Relaxed structures: Pt2AuGa2

Films of Pt2AuGa2 with (100) faces were cut to different thicknesses. Each has the bulk's composition, and bare surfaces. Indices refer to the conventional cell of the ordered crystal (P4/mbm). The in-plane lattice was held at the bulk's, and all atoms relaxed.

Pt2AuGa2 (P4/mbm), relaxed in PBEsol:
{"group": "P4/mbm", "cell": {"a": 7.39, "c": 2.832}, "sites": [["Au", "2a", 0, 0, 0], ["Ga", "4h", 0.1562, 0.3438, 0.5], ["Pt", "4g", 0.1424, 0.6424, 0]]}

Pt2AuGa2 (P4/mbm), relaxed in r2SCAN+D3(BJ)-ATM:
{"group": "P4/mbm", "cell": {"a": 7.419, "c": 2.832}, "sites": [["Au", "2a", 0, 0, 0], ["Ga", "4h", 0.1549, 0.3451, 0.5], ["Pt", "4g", 0.1434, 0.6434, 0]]}

The (100) surface of Pt2AuGa2 (P4/mbm), 3.7 Å film, relaxed in r2SCAN:
5
Lattice="7.4399 0 0 0 2.8381 0 0 0 15.3091" pbc="T T F"
Pt 4.956 0 6.61
Ga 2.774 1.419 6.585
Au 0 0 7.655
Pt 2.484 0 8.699
Ga 4.666 1.419 8.725

The (100) surface of Pt2AuGa2 (P4/mbm), 3.7 Å film, relaxed in PBEsol:
5
Lattice="7.3906 0 0 0 2.8317 0 0 0 15.3091" pbc="T T F"
Pt 4.902 0 6.586
Ga 2.703 1.416 6.614
Au 0 0 7.655
Pt 2.488 0 8.723
Ga 4.688 1.416 8.695

The (100) surface of Pt2AuGa2 (P4/mbm), 3.7 Å film, relaxed in r2SCAN+D3(BJ)-ATM:
5
Lattice="7.4172 0 0 0 2.8326 0 0 0 15.3091" pbc="T T F"
Pt 4.932 0 6.598
Ga 2.745 1.416 6.594
Au 0 0 7.655
Pt 2.485 0 8.711
Ga 4.672 1.416 8.715

The (100) surface of Pt2AuGa2 (P4/mbm), 7.4 Å film, relaxed in r2SCAN:
10
Lattice="7.4399 0 0 0 2.8381 0 0 0 19.0042" pbc="T T F"
Pt 4.411 0 6.548
Au 7.412 0 6.838
Ga 2.23 1.419 6.937
Ga 5.288 1.419 8.444
Pt 2.979 0 9.044
Pt 6.699 0 9.96
Ga 1.568 1.419 10.561
Ga 5.95 1.419 12.067
Au 3.692 0 12.166
Pt 0.691 0 12.456

The (100) surface of Pt2AuGa2 (P4/mbm), 7.4 Å film, relaxed in PBEsol:
10
Lattice="7.3906 0 0 0 2.8317 0 0 0 19.0042" pbc="T T F"
Pt 4.368 0 6.56
Au 7.329 0 6.931
Ga 2.193 1.416 6.96
Ga 5.279 1.416 8.446
Pt 3.004 0 9.049
Pt 6.699 0 9.956
Ga 1.583 1.416 10.559
Ga 5.888 1.416 12.044
Au 3.633 0 12.074
Pt 0.672 0 12.444

The (100) surface of Pt2AuGa2 (P4/mbm), 7.4 Å film, relaxed in r2SCAN+D3(BJ)-ATM:
10
Lattice="7.4172 0 0 0 2.8326 0 0 0 19.0042" pbc="T T F"
Pt 4.398 0 6.549
Au 7.387 0 6.865
Ga 2.223 1.416 6.946
Ga 5.265 1.416 8.45
Pt 2.979 0 9.051
Pt 6.687 0 9.953
Ga 1.556 1.416 10.555
Au 3.678 0 12.139
Ga 5.931 1.416 12.058
Pt 0.69 0 12.455

The (100) surface of Pt2AuGa2 (P4/mbm), 11.1 Å film, relaxed in r2SCAN:
15
Lattice="7.4399 0 0 0 2.8381 0 0 0 22.6994" pbc="T T F"
Au 0.006 0 6.526
Pt 4.45 0 6.61
Ga 2.268 1.419 6.703
Ga 5.746 1.419 8.223
Pt 2.666 0 8.832
Pt 6.424 0 10.226
Ga 1.189 1.419 10.233
Au 3.72 0 11.35
Pt 1.016 0 12.473
Ga 6.251 1.419 12.466
Pt 4.774 0 13.867
Ga 1.694 1.419 14.476
Ga 5.172 1.419 15.996
Pt 2.99 0 16.089
Au 7.434 0 16.173

The (100) surface of Pt2AuGa2 (P4/mbm), 11.1 Å film, relaxed in PBEsol:
15
Lattice="7.3906 0 0 0 2.8317 0 0 0 22.6994" pbc="T T F"
Pt 4.387 0 6.57
Au 7.295 0 6.683
Ga 2.179 1.416 6.708
Ga 5.448 1.416 8.358
Pt 2.722 0 8.825
Ga 1.191 1.416 10.201
Pt 6.376 0 10.258
Au 3.695 0 11.35
Pt 1.015 0 12.441
Ga 6.2 1.416 12.498
Pt 4.669 0 13.874
Ga 1.943 1.416 14.342
Au 0.096 0 16.017
Ga 5.212 1.416 15.991
Pt 3.004 0 16.129

The (100) surface of Pt2AuGa2 (P4/mbm), 11.1 Å film, relaxed in r2SCAN+D3(BJ)-ATM:
15
Lattice="7.4172 0 0 0 2.8326 0 0 0 22.6994" pbc="T T F"
Pt 4.435 0 6.612
Au 7.411 0 6.554
Ga 2.254 1.416 6.709
Ga 5.704 1.416 8.244
Pt 2.667 0 8.836
Pt 6.401 0 10.234
Ga 1.184 1.416 10.229
Au 3.709 0 11.35
Pt 1.016 0 12.466
Ga 6.233 1.416 12.47
Pt 4.75 0 13.864
Ga 1.713 1.416 14.456
Ga 5.163 1.416 15.99
Au 0.006 0 16.145
Pt 2.982 0 16.088

The (100) surface of Pt2AuGa2 (P4/mbm), 14.8 Å film, relaxed in r2SCAN:
20
Lattice="7.4399 0 0 0 2.8381 0 0 0 26.3946" pbc="T T F"
Au 0.007 0 6.485
Pt 4.439 0 6.564
Ga 2.267 1.419 6.69
Ga 5.749 1.419 8.17
Pt 2.649 0 8.821
Pt 6.353 0 10.2
Ga 1.117 1.419 10.167
Au 3.731 0 11.329
Pt 0.994 0 12.397
Ga 6.175 1.419 12.43
Pt 4.714 0 13.997
Ga 2.455 1.419 13.964
Au 0.011 0 15.066
Pt 2.633 0 16.195
Ga 4.837 1.419 16.228
Pt 6.368 0 17.574
Ga 2.029 1.419 18.225
Ga 5.987 1.419 19.704
Pt 0.719 0 19.831
Au 3.726 0 19.91

The (100) surface of Pt2AuGa2 (P4/mbm), 14.8 Å film, relaxed in PBEsol:
20
Lattice="7.3906 0 0 0 2.8317 0 0 0 26.3946" pbc="T T F"
Pt 4.399 0 6.548
Au 7.327 0 6.631
Ga 2.205 1.416 6.738
Ga 5.518 1.416 8.297
Pt 2.767 0 8.851
Ga 1.16 1.416 10.137
Pt 6.338 0 10.241
Au 3.735 0 11.396
Pt 1.023 0 12.364
Ga 6.175 1.416 12.47
Ga 2.48 1.416 13.924
Pt 4.718 0 14.031
Au 0.039 0 14.998
Pt 2.643 0 16.153
Ga 4.855 1.416 16.258
Pt 6.462 0 17.543
Ga 1.823 1.416 18.097
Ga 5.901 1.416 19.656
Pt 0.704 0 19.846
Au 3.632 0 19.764

The (100) surface of Pt2AuGa2 (P4/mbm), 14.8 Å film, relaxed in r2SCAN+D3(BJ)-ATM:
20
Lattice="7.4172 0 0 0 2.8326 0 0 0 26.3946" pbc="T T F"
Au 0 0 6.515
Pt 4.427 0 6.572
Ga 2.257 1.416 6.704
Ga 5.716 1.416 8.192
Pt 2.652 0 8.832
Pt 6.332 0 10.211
Ga 1.116 1.416 10.169
Au 3.721 0 11.341
Pt 0.995 0 12.394
Ga 6.162 1.416 12.437
Pt 4.703 0 14
Ga 2.453 1.416 13.957
Au 0.013 0 15.054
Pt 2.623 0 16.184
Ga 4.824 1.416 16.226
Pt 6.361 0 17.563
Ga 2.008 1.416 18.202
Ga 5.966 1.416 19.69
Pt 0.718 0 19.822
Au 3.708 0 19.879
